Tetragonal LiCu2CrO3 from first principles

The starting structure is that of Li3CuO3 (P42/mnm), with Cu replaced by Cr, and the Li on one of its sites replaced by Cu.

VASP relaxed the atoms and the lattice in PBE+U, with PBE PAW potentials (Li_sv, O, Cr_pv, Cu), a 520 eV cutoff, Gaussian smearing of 0.05 eV, U = 3.7 eV on Cr d and 3×3×6 k-points along the computed cell's own vectors. r2SCAN was run once at that geometry, with no U, from the same starting spins. Its potential for Cr has the 3p shell in the core. The spins are collinear and spin–orbit coupling is left out, so no moment has an orbital part. An atom's moment is the part within a sphere round it, so the atoms' moments needn't add up to the cell's. In a test, such moments on V to Ni lay typically 0.2 to 0.4 μB from measured ordered moments. In a test, a search of spin orders like the one below ended with antiparallel spins for three in four known antiferromagnets, and with parallel ones for seven in eight ferromagnets.

Computing times, on virtual CPUs of a shared server
Method | k-points | Work | Runs | Total CPU time
PBE+U (VASP) | 3×3×6 | 1 cell of 28 atoms, relaxed | 6 | 6 h
r2SCAN (VASP) | 3×3×6 | 1 cell of 28 atoms, fixed geometry | 1 | 65 min
A total includes any relaxation, mostly from another method's geometry, and further runs for band edges, spin states, other properties or references, whose cells and meshes can differ.

In a metal, r2SCAN tends to overstate moments. The PBE+U formation energy is against the pure elements, each relaxed by the same method but with no U on Cr. It includes the fitted corrections of Wang et al. (2021) that the Materials Project uses: −0.687 eV for each O and −1.999 eV for each Cr. In a test on known compounds, such values lay typically 0.05 eV per atom from measured enthalpies, and over 0.18 in one case of ten. It doesn't show whether the crystal is stable against other compounds.

The crystal is tetragonal (P42/mnm). Its 28-atom cell in extended XYZ format, in Å:
28
Lattice="9.237 0 0 0 9.237 0 0 0 3.7188" pbc="T T T"
Li 3.139 6.098 1.859
Li 7.758 7.758 0
Li 6.098 3.139 1.859
Li 1.479 1.479 0
O 5.566 3.671 0
O 8.289 8.289 1.859
O 3.671 5.566 0
O 0.948 0.948 1.859
O 3.581 1.539 0
O 6.157 1.038 1.859
O 3.08 8.199 1.859
O 5.656 7.698 0
O 1.038 6.157 1.859
O 8.199 3.08 1.859
O 1.539 3.581 0
O 7.698 5.656 0
Cr 5.677 5.677 0
Cr 1.058 8.179 1.859
Cr 8.179 1.058 1.859
Cr 3.56 3.56 0
Cu 1.192 5.853 0
Cu 1.235 3.426 1.859
Cu 8.002 5.811 1.859
Cu 8.045 3.384 0
Cu 3.426 1.235 1.859
Cu 5.811 8.002 1.859
Cu 5.853 1.192 0
Cu 3.384 8.045 0

Spin moments in μB, in the same order of atoms:
PBE+U: 0.00 0.00 0.00 0.00 −0.05 −0.05 −0.05 −0.05 −0.11 −0.11 −0.11 −0.11 −0.11 −0.11 −0.11 −0.11 3.45 3.45 3.45 3.45 −0.21 −0.21 −0.21 −0.21 −0.21 −0.21 −0.21 −0.21
r2SCAN: 0.00 0.00 0.00 0.00 −0.03 −0.03 −0.03 −0.03 −0.08 −0.08 −0.08 −0.08 −0.08 −0.08 −0.08 −0.08 3.30 3.30 3.30 3.30 −0.17 −0.17 −0.17 −0.17 −0.17 −0.17 −0.17 −0.17

Property | Method and value
Net spin moment of the 28-atom cell | PBE+U gives 12.00 μB, r2SCAN gives 12.00 μB
Formation energy | PBE+U gives −1.306 eV/atom
Volume | PBE+U gives 11.33 Å³ per atom

In PBE+U the state given has parallel spins, and no gap or one of under 0.1 eV. Its spins started with sizes of 4 μB on Cr and 1 μB on Cu. The crystal was first relaxed from a start with parallel spins, and two other patterns of signs were then tried at that geometry. The first state is the one given. The nearest other had antiparallel spins that cancel, and lay 36 meV per atom of Cr above it. An order that wasn't tried may lie lower. The relaxation kept the symmetry of the atoms and their starting spins. Any distortions of under 0.02 Å were then averaged out.